Monoclinic CsK2TlCl4 from first principles

The starting structure is a calculated one from the Alexandria database (agm004782452).

Method
The geometry is from r2SCAN (VASP, 450 eV cutoff) under symmetry constraints. Single-point runs followed with the hybrid HSE06 (PySCF). Values from PBEsol (VASP) follow a separate relaxation.

Computing times, on virtual CPUs of a shared Intel Xeon server
Method | k-points | One run
r2SCAN (VASP) | 4×6×4 | not given
PBEsol (VASP) | 4×6×4 | not given
SCAN (VASP) | 4×6×4 | not given
TASK (VASP) | 4×6×4 | not given
HSE06 (PySCF) | 2×3×2 | 35 min on 1 CPU
PBEsol0 (PySCF) | 2×3×2 | 26 min on 1 CPU
HSE06+BSE (VASP) | 3×5×3 | not given
One run is the wall time to compute the 8-atom cell from scratch, at fixed geometry with those k-points, plus any analysis of its bands, orbitals and charges, which differs between methods. The time of a method with +BSE in its name includes its semilocal bands and screening, but not the run whose gap it borrows.

Spin-orbit coupling is left out of the properties listed below, though the crystal holds Tl. Optical values are for the mean permittivity over polarisations, from direct transitions, broadened by 0.1 eV or more, and lack excitons, local fields and phonons. They have a k-mesh of their own (6×10×6), which can leave them a few per cent off. For HSE06 they come from the transitions of r2SCAN, all moved by the difference between the direct gaps, which can jump by a few tenths of an eV where that gap changes its k-point or its bands. The onset of absorption is not the band gap. In tests on known crystals, it was typically 23% too low in PBEsol and 8% too low in r2SCAN, but 9% too high with the hybrid HSE06. In tests on transparent crystals, the index at 589 nm was typically 11% too high in PBEsol and 6% too high in r2SCAN, and 3 or 4% off with the hybrid HSE06.

Structure
data_CsK2TlCl4
_symmetry_space_group_name_H-M 'P2/m'
_symmetry_Int_Tables_number 10
_cell_length_a 7.917
_cell_length_b 4.569
_cell_length_c 8.043
_cell_angle_alpha 90
_cell_angle_beta 109.09
_cell_angle_gamma 90
loop_
_atom_site_label
_atom_site_fract_x
_atom_site_fract_y
_atom_site_fract_z
Cl1 0.2549 0 0.7349
Cl2 0.2685 0.5 0.2729
K1 0 0.5 0.5
K2 0.5 0 0.5
Cs1 0 0 0
Tl1 0.5 0.5 0

Properties
Property | r2SCAN | HSE06 | PBEsol
Band gap (eV) | 4.48 | 4.92 | 3.96
Formation energy (eV/atom) | −1.946 | n/a | −1.723
Volume per atom (Å³) | 34.37 | n/a | 33.28
Onset of strong absorption (10 per μm), in eV | 4.91 | 5.33 | 4.47
Reflectance at 589 nm (%) | 7.3 | 6.8 | 8.9
Refractive index at 589 nm | 1.74 | 1.71 | 1.85

In r2SCAN the gap is indirect; the valence edge is mainly Cl p and Tl s. TASK in the program VASP disagrees on the band gap, giving 6.26 eV. LDA in the program GPAW disagrees on the volume per atom, giving 30.69 Å³. Excitons were added by the Bethe-Salpeter equation (HSE06+BSE, in VASP), on PBEsol bands moved rigidly to the gap of HSE06. In tests, such excitons' binding energies lay up to 35% above those of published calculations. The ions are held still. In a polar crystal their screening weakens the real binding, at times severalfold if it is well under 1 eV. The equation's k-mesh and limited bands can put its refractive index 5% off, or 10% near the absorption edge. HSE06's gap is often 1 to 3 eV too narrow in a wide-gap crystal, and about 1 eV in a thin film, which puts the excitons too low by as much, and an index up to 15% too high. In HSE06+BSE, the lowest direct exciton's binding energy is 1.10 eV, the lowest bright exciton's energy is 3.91 eV, the onset of strong absorption is 3.78 eV and the mean refractive index at 589 nm is 1.93. The binding energy counts from the smallest direct gap, and that exciton is bright.

Stability
At 0 K, PBEsol finds no imaginary vibration at the zone centre.